S2SiO6 (P21/c)

S2SiO6 was modelled from Se2SiO6 (P21/c; itself made from GeSe2O6 by substitution) by replacing Se by S.

We optimised the atoms and lattice with plane-wave LDA in VASP, keeping the symmetry. We then ran the hybrid HSE06@PBE (GPAW) on the result. For comparison we relaxed it with the machine-learned potential SevenNet-l3i5.

Computing times, on virtual CPUs of a shared server
Method | k-points | One run
LDA (VASP) | 6×4×3 | not given
HSE06@PBE (GPAW) | 3×2×2 | 3.1 min on 4 CPUs
SevenNet-l3i5 | n/a | 1.1 s on 1 CPU
One run is the wall time to compute the 18-atom cell from scratch, at fixed geometry with those k-points, plus any analysis of its bands, orbitals and charges, which differs between methods.

The formation energy's elemental references include the S8 molecule. In LDA, the valence edge lies off the points of symmetry and was only roughly located, which at times puts the hole mass 10% or more off.

Property | Method and value
Band gap (eV) | LDA gives 5.20, HSE06@PBE gives 7.00
Formation energy (eV/atom) | LDA gives −1.975, SevenNet-l3i5 gives −1.495
Volume per atom (Å³) | LDA gives 11.71, SevenNet-l3i5 gives 13.03
Bulk modulus (GPa) | SevenNet-l3i5 gives 38
Harmonic-mean hole mass (m_e) | LDA gives 2.38

In LDA the gap is nearly direct; the valence edge is mainly O p; the conduction edge is mainly S p and O p.

At 0 K, SevenNet-l3i5 finds no imaginary vibration in a supercell of 72 atoms.

The crystal is monoclinic, P21/c (No. 14), with a = 4.753 Å, b = 6.404 Å, c = 8.355 Å, β = 124.0°. Its sites are O 4e (0.733, 0.166, 0.027), 4e (0.200, 0.909, 0.239), 4e (0.297, 0.210, 0.084); Si 2a (0, 0, 0); S 4e (0.685, 0.181, 0.197). Si has 6 O at 1.76 to 1.78 Å; S has 3 O at 1.54 to 1.56 Å.